Computed properties of HfWN2 (C2/m)

This crystal was modelled from HfMoN2 (C2/m; itself made from MoN by substitution) by replacing Mo by W.

Method
Structure relaxed by PBEsol in the program VASP. Relaxed separately: the machine-learned potential PET-OMAD-S.

Computing times, on virtual CPUs of a shared server
Method | k-points | One run
PBEsol (VASP) | 10×10×4 | 3.1 min on 4 CPUs
LAK (VASP) | 10×10×4 | 4.5 min on 8 CPUs
PET-OMAD-S | n/a | under 1 s on 1 CPU
One run is the wall time to compute the 12-atom cell from scratch, at fixed geometry with those k-points, plus any analysis of its bands, orbitals and charges, which differs between methods.

The density of states is a broadened average over interpolated bands, and can be 20% or more from the value at the Fermi level itself.

Structure
data_HfWN2
_symmetry_space_group_name_H-M 'C2/m'
_symmetry_Int_Tables_number 12
_cell_length_a 12.601
_cell_length_b 2.956
_cell_length_c 7.684
_cell_angle_alpha 90
_cell_angle_beta 115.67
_cell_angle_gamma 90
loop_
_atom_site_label
_atom_site_fract_x
_atom_site_fract_y
_atom_site_fract_z
N1 0.359 0 0.4683
N2 0.035 0 0.8145
N3 0.6946 0 0.1371
W1 0.3273 0 0.1567
W2 0 0.5 0
Hf1 0.1609 0 0.3222
Hf2 0 0 0.5

Properties
Property | Method and value
Formation energy (eV/atom) | PBEsol gives −1.023, PET-OMAD-S gives −0.977
Volume per atom (Å³) | PBEsol gives 10.75, PET-OMAD-S gives 10.82
Bulk modulus (GPa) | PET-OMAD-S gives 294
Density of states within 0.4 eV of E_F (states/eV per atom) | PBEsol gives 0.32

It has no band gap in PBEsol, and the states at the Fermi level are mainly W d and Hf d.

Stability
At 0 K, PET-OMAD-S finds it unstable, with imaginary vibration in a supercell of 24 atoms (down to 30i cm⁻¹).